Relaxed structures: ZrPtSe3Te

In ZrPtSe3Te, one Te atom in 4 was replaced by S, Sb or Bi. All runs used one cell of 24 atoms, in which the atoms and the lattice relaxed.

S substituting for Te in ZrPtSe3Te (P3m1), 1 in 4, relaxed in r2SCAN+D3(BJ) (VASP):
{"group": "P3m1", "cell": {"a": 7.564, "c": 11.773}, "sites": [["Pt", "1c", "2/3", "1/3", 0.9929], ["Pt", "3d", 0.1627, 0.3254, 0.9945], ["S", "1a", 0, 0, 0.0888], ["Se", "1a", 0, 0, 0.6382], ["Se", "1b", "1/3", "2/3", 0.3708], ["Se", "1b", "1/3", "2/3", 0.8935], ["Se", "3d", 0.3325, 0.1663, 0.3702], ["Se", "3d", 0.3348, 0.1674, 0.8799], ["Se", "3d", 0.5002, 0.0003, 0.6376], ["Te", "3d", 0.5008, 0.0017, 0.1168], ["Zr", "1c", "2/3", "1/3", 0.5042], ["Zr", "3d", 0.1665, 0.333, 0.5048]]}

S substituting for Te in ZrPtSe3Te (P3m1), 1 in 4, relaxed in PBE+D3(BJ) (VASP):
{"group": "P3m1", "cell": {"a": 7.534, "c": 11.25}, "sites": [["Pt", "1c", "2/3", "1/3", 0.993], ["Pt", "3d", 0.1624, 0.3248, 0.9951], ["S", "1a", 0, 0, 0.0945], ["Se", "1a", 0, 0, 0.646], ["Se", "1b", "1/3", "2/3", 0.3619], ["Se", "1b", "1/3", "2/3", 0.8889], ["Se", "3d", 0.3323, 0.1661, 0.3611], ["Se", "3d", 0.3349, 0.1675, 0.8744], ["Se", "3d", 0.5001, 0.0003, 0.6451], ["Te", "3d", 0.5007, 0.0014, 0.1242], ["Zr", "1c", "2/3", "1/3", 0.5034], ["Zr", "3d", 0.1664, 0.3328, 0.5042]]}

Sb substituting for Te in ZrPtSe3Te (P3m1), 1 in 4, relaxed in r2SCAN+D3(BJ) (VASP):
{"group": "P3m1", "cell": {"a": 7.656, "c": 11.541}, "sites": [["Pt", "1c", "2/3", "1/3", 0.9929], ["Pt", "3d", 0.1672, 0.3344, 0.9925], ["Sb", "1a", 0, 0, 0.1155], ["Se", "1a", 0, 0, 0.6388], ["Se", "1b", "1/3", "2/3", 0.37], ["Se", "1b", "1/3", "2/3", 0.8715], ["Se", "3d", 0.0001, 0.5, 0.6386], ["Se", "3d", 0.33, 0.165, 0.8835], ["Se", "3d", 0.3319, 0.166, 0.3688], ["Te", "3d", 0.0018, 0.5009, 0.1139], ["Zr", "1c", "2/3", "1/3", 0.5044], ["Zr", "3d", 0.1666, 0.3332, 0.5051]]}

Sb substituting for Te in ZrPtSe3Te (P3m1), 1 in 4, relaxed in PBE+D3(BJ) (VASP):
{"group": "P3m1", "cell": {"a": 7.603, "c": 11.19}, "sites": [["Pt", "1c", "2/3", "1/3", 0.9928], ["Pt", "3d", 0.1672, 0.3344, 0.9927], ["Sb", "1a", 0, 0, 0.1236], ["Se", "1a", 0, 0, 0.6446], ["Se", "1b", "1/3", "2/3", 0.3625], ["Se", "1b", "1/3", "2/3", 0.8677], ["Se", "3d", 0.0001, 0.5001, 0.6445], ["Se", "3d", 0.3303, 0.1652, 0.8785], ["Se", "3d", 0.3312, 0.1656, 0.3609], ["Te", "3d", 0.0014, 0.5007, 0.1207], ["Zr", "1c", "2/3", "1/3", 0.5034], ["Zr", "3d", 0.1666, 0.3333, 0.5044]]}

Bi substituting for Te in ZrPtSe3Te (P3m1), 1 in 4, relaxed in r2SCAN+D3(BJ) (VASP):
{"group": "P3m1", "cell": {"a": 7.65, "c": 11.632}, "sites": [["Bi", "1a", 0, 0, 0.1259], ["Pt", "1c", "2/3", "1/3", 0.9903], ["Pt", "3d", 0.1682, 0.3364, 0.9893], ["Se", "1a", 0, 0, 0.6389], ["Se", "1b", "1/3", "2/3", 0.3717], ["Se", "1b", "1/3", "2/3", 0.8676], ["Se", "3d", 0.0004, 0.5002, 0.6392], ["Se", "3d", 0.3289, 0.1645, 0.8826], ["Se", "3d", 0.3327, 0.1663, 0.3713], ["Te", "3d", 0.0018, 0.5009, 0.1112], ["Zr", "1c", "2/3", "1/3", 0.5061], ["Zr", "3d", 0.1668, 0.3336, 0.5063]]}

Bi substituting for Te in ZrPtSe3Te (P3m1), 1 in 4, relaxed in PBE+D3(BJ) (VASP):
{"group": "P3m1", "cell": {"a": 7.597, "c": 11.29}, "sites": [["Bi", "1a", 0, 0, 0.1334], ["Pt", "1c", "2/3", "1/3", 0.9902], ["Pt", "3d", 0.1683, 0.3367, 0.989], ["Se", "1a", 0, 0, 0.6446], ["Se", "1b", "1/3", "2/3", 0.3641], ["Se", "1b", "1/3", "2/3", 0.8636], ["Se", "3d", 0.001, 0.5005, 0.6453], ["Se", "3d", 0.3295, 0.1647, 0.8776], ["Se", "3d", 0.3331, 0.1665, 0.3641], ["Te", "3d", 0.0015, 0.5008, 0.1178], ["Zr", "1c", "2/3", "1/3", 0.5058], ["Zr", "3d", 0.1669, 0.3337, 0.5055]]}
